Trigonal B2Al4P5As from first principles

B2Al4P5As was modelled from Ga2Al4P5As (P3m1; itself made from AlP by substitution) by replacing Ga by B.

We optimised the atoms and lattice with plane-wave r2SCAN in our DFT code, keeping the symmetry. We then ran the hybrid HSE06 (VASP) on the result. For comparison we relaxed it with PBEsol (our DFT code).

Computing times, on virtual CPUs of a shared AMD EPYC server
Method | k-points | One run
r2SCAN (our DFT code) | 8×8×2 | 43 s on 1 CPU
PBEsol (our DFT code) | 8×8×2 | 30 s on 1 CPU
mTASK (VASP) | 8×8×2 | not given
DD-RSH-CAM (VASP) | 4×4×1 | not given
HSE06 (VASP) | 4×4×1 | not given
One run is the wall time to compute the 12-atom cell from scratch, at fixed geometry with those k-points, plus any analysis of its bands, orbitals and charges, which differs between methods. One run of DD-RSH-CAM (VASP) leaves out the run for its permittivity.

The formation energy's elemental references include orthorhombic P. The hardness isn't simulated, but is estimated as 0.151 times the shear modulus, by Teter's empirical rule. In tests on known covalent crystals, that was typically within 20% of the measured hardness, and at times 50% off. It leaves out the hardening of real samples by alloying, dopants and other defects.

The crystal is trigonal (P3m1). Its primitive cell in extended XYZ format, in Å:
12
Lattice="3.6811 0 0 -1.8406 3.1879 0 0 0 18.4044" pbc="T T T"
Al 0 2.125 2.831
Al 1.841 1.063 6.08
Al 0 0 9.325
Al 1.841 1.063 15.374
P 0 2.125 0.462
P 1.841 1.063 3.728
P 0 0 6.977
P 1.841 1.063 13.003
P 0 0 16.275
B 0 0 18.249
B 0 2.125 12.399
As 0 2.125 10.324

At 0 K, r2SCAN finds no imaginary vibration at the zone centre.

Property | Method and value
Band gap (eV) | r2SCAN gives 0.97, HSE06 gives 1.37, PBEsol gives 0.46
Formation energy (eV/atom) | r2SCAN gives −0.349, PBEsol gives −0.226
Volume per atom (Å³) | r2SCAN gives 18.00, PBEsol gives 17.80
Bulk modulus (GPa) | PBEsol gives 95
Vickers hardness estimate (GPa) | PBEsol gives 8.1

In r2SCAN the valence edge is mainly As p. The machine-learned potential SevenNet-0 disagrees on the Vickers hardness estimate, giving 5.2 GPa.